Relaxed structures: RuFe2Ni

In RuFe2Ni, every Ni atom was replaced by Co, Pd or Pt. Each began in the structure of RuFe2Ni, and the atoms and the lattice relaxed within its symmetry.

RuFe2Co (P4/mmm), spin-polarized, relaxed in PBE (VASP):
{"group": "P4/mmm", "cell": {"a": 2.906, "c": 5.852}, "sites": [["Co", "1d", 0.5, 0.5, 0.5], ["Fe", "2g", 0, 0, 0.2623], ["Ru", "1c", 0.5, 0.5, 0]]}

RuFe2Pd (P4/mmm), spin-polarized, not the ground state, relaxed in PBE (VASP):
{"group": "P4/mmm", "cell": {"a": 3.015, "c": 6.031}, "sites": [["Fe", "2g", 0, 0, 0.2375], ["Pd", "1d", 0.5, 0.5, 0.5], ["Ru", "1c", 0.5, 0.5, 0]]}

RuFe2Pt (P4/mmm), spin-polarized, not the ground state, unstable to distortion according to a learned potential, relaxed in PBE (VASP):
{"group": "P4/mmm", "cell": {"a": 3.036, "c": 5.947}, "sites": [["Fe", "2g", 0, 0, 0.2387], ["Pt", "1d", 0.5, 0.5, 0.5], ["Ru", "1c", 0.5, 0.5, 0]]}

RuFe2Pt (P4/mmm), held on the lattice of RuFe2Ni, spin-polarized, relaxed in PBE (VASP):
{"group": "P4/mmm", "cell": {"a": 2.977, "c": 5.563}, "sites": [["Fe", "2g", 0, 0, 0.2388], ["Pt", "1d", 0.5, 0.5, 0.5], ["Ru", "1c", 0.5, 0.5, 0]]}
